Relaxed structures: CoF2

One point defect at a time was put into strained CoF2: F vacancy; Co vacancy; Li interstitial. The perfect cell has 24 atoms. Its lattice was held, and the atoms relaxed.

A neutral F vacancy in CoF2 (P42/mnm), under -1.6% of biaxial strain in the (001) plane, 24-atom cell, spin-polarized, relaxed in PBEsol:
{"group": "Fmm2", "cell": {"a": 6.475, "b": 12.846, "c": 12.846}, "sites": [["Co", "4a", 0, 0, 0.0023], ["Co", "4a", 0, 0, 0.507], ["Co", "8b", 0.25, 0.25, 0.4983], ["Co", "8c", 0, 0.2472, 0.2474], ["Co", "8d", 0.2431, 0, 0.749], ["F", "4a", 0, 0, 0.1543], ["F", "4a", 0, 0, 0.3502], ["F", "4a", 0, 0, 0.8471], ["F", "8c", 0, 0.2483, 0.0955], ["F", "8c", 0, 0.2494, 0.9], ["F", "16e", 0.2449, 0.1507, 0.7457], ["F", "16e", 0.2449, 0.0968, 0.5059]]}

A neutral Co vacancy in CoF2 (P42/mnm), under -1.6% of biaxial strain in the (001) plane, 24-atom cell, spin-polarized, relaxed in PBEsol:
{"group": "Fmmm", "cell": {"a": 6.475, "b": 12.846, "c": 12.846}, "sites": [["Co", "4b", 0, 0, 0.5], ["Co", "8c", 0, 0.25, 0.25], ["Co", "8d", 0.25, 0, 0.25], ["Co", "8e", 0.25, 0.25, 0], ["F", "8h", 0, 0.1515, 0.5], ["F", "8h", 0, 0.1639, 0], ["F", "16j", 0.25, 0.25, 0.1535], ["F", "16m", 0, 0.0991, 0.2414], ["F", "16n", 0.2143, 0, 0.3937]]}

A neutral Li interstitial in CoF2 (P42/mnm), under -1.6% of biaxial strain in the (001) plane, 24-atom cell, spin-polarized, relaxed in PBEsol:
{"group": "I-4", "cell": {"a": 9.084, "c": 6.475}, "sites": [["Co", "8g", 0.0061, 0.2486, 0.6252], ["Co", "8g", 0.0095, 0.2636, 0.1276], ["F", "8g", 0.0915, 0.8464, 0.3705], ["F", "8g", 0.0949, 0.8485, 0.8779], ["F", "8g", 0.0992, 0.3496, 0.38], ["F", "8g", 0.1035, 0.3493, 0.8734], ["Li", "2a", 0, 0, 0]]}
